Relaxed structures: InSb

In InSb, every In atom was replaced by Al, Ga or Cd. Each began in the structure of InSb, and the atoms and the lattice relaxed within its symmetry.

InSb (Fm-3m), unstable to distortion according to a learned potential, relaxed in PBE (GPAW):
{"group": "Fm-3m", "cell": {"a": 6.125}, "sites": [["In", "4b", 0, 0, 0.5], ["Sb", "4a", 0, 0, 0]]}

GaSb (Fm-3m), unstable to distortion according to a learned potential, relaxed in PBE (GPAW):
{"group": "Fm-3m", "cell": {"a": 5.792}, "sites": [["Ga", "4b", 0, 0, 0.5], ["Sb", "4a", 0, 0, 0]]}

CdSb (Fm-3m), unstable to distortion according to a learned potential, relaxed in PBE (GPAW):
{"group": "Fm-3m", "cell": {"a": 6.009}, "sites": [["Cd", "4b", 0, 0, 0.5], ["Sb", "4a", 0, 0, 0]]}

AlSb (Fm-3m), held on the lattice of InSb, relaxed in PBE (GPAW):
{"group": "Fm-3m", "cell": {"a": 6.125}, "sites": [["Al", "4b", 0, 0, 0.5], ["Sb", "4a", 0, 0, 0]]}
